Relaxed structures: PtB

In PtB, every Pt atom was replaced by Ag or Au. Each began in the structure of PtB, and the atoms and the lattice relaxed within its symmetry.

PtB (P-3m1), relaxed in TM (VASP):
{"group": "P-3m1", "cell": {"a": 3.042, "c": 5.647}, "sites": [["B", "2d", "1/3", "2/3", 0.5831], ["Pt", "2d", "1/3", "2/3", 0.2042]]}

AgB (P-3m1), unstable to distortion according to a learned potential, relaxed in r2SCAN (our DFT code):
{"group": "P-3m1", "cell": {"a": 2.956, "c": 6.81}, "sites": [["Ag", "2d", "1/3", "2/3", 0.1695], ["B", "2d", "1/3", "2/3", 0.5091]]}

AgB (P-3m1), unstable to distortion according to a learned potential, relaxed in PBEsol (our DFT code):
{"group": "P-3m1", "cell": {"a": 2.94, "c": 6.599}, "sites": [["Ag", "2d", "1/3", "2/3", 0.1728], ["B", "2d", "1/3", "2/3", 0.5156]]}

AgB (P-3m1), unstable to distortion according to a learned potential, relaxed in TM (VASP):
{"group": "P-3m1", "cell": {"a": 2.933, "c": 6.652}, "sites": [["Ag", "2d", "1/3", "2/3", 0.1727], ["B", "2d", "1/3", "2/3", 0.5151]]}

AuB (P-3m1), unstable to distortion according to a learned potential, relaxed in r2SCAN (our DFT code):
{"group": "P-3m1", "cell": {"a": 2.964, "c": 6.832}, "sites": [["Au", "2d", "1/3", "2/3", 0.1706], ["B", "2d", "1/3", "2/3", 0.5046]]}

AuB (P-3m1), unstable to distortion according to a learned potential, relaxed in PBEsol (our DFT code):
{"group": "P-3m1", "cell": {"a": 2.956, "c": 6.592}, "sites": [["Au", "2d", "1/3", "2/3", 0.1741], ["B", "2d", "1/3", "2/3", 0.5144]]}

AuB (P-3m1), unstable to distortion according to a learned potential, relaxed in TM (VASP):
{"group": "P-3m1", "cell": {"a": 2.945, "c": 6.652}, "sites": [["Au", "2d", "1/3", "2/3", 0.1741], ["B", "2d", "1/3", "2/3", 0.5136]]}

AgB (P-3m1), held on the lattice of PtB, relaxed in r2SCAN (our DFT code):
{"group": "P-3m1", "cell": {"a": 3.09, "c": 5.618}, "sites": [["Ag", "2d", "1/3", "2/3", 0.1694], ["B", "2d", "1/3", "2/3", 0.5372]]}

AgB (P-3m1), held on the lattice of PtB, relaxed in PBEsol (our DFT code):
{"group": "P-3m1", "cell": {"a": 3.068, "c": 5.593}, "sites": [["Ag", "2d", "1/3", "2/3", 0.1723], ["B", "2d", "1/3", "2/3", 0.5421]]}

AgB (P-3m1), held on the lattice of PtB, relaxed in TM (VASP):
{"group": "P-3m1", "cell": {"a": 3.042, "c": 5.647}, "sites": [["Ag", "2d", "1/3", "2/3", 0.1725], ["B", "2d", "1/3", "2/3", 0.5404]]}
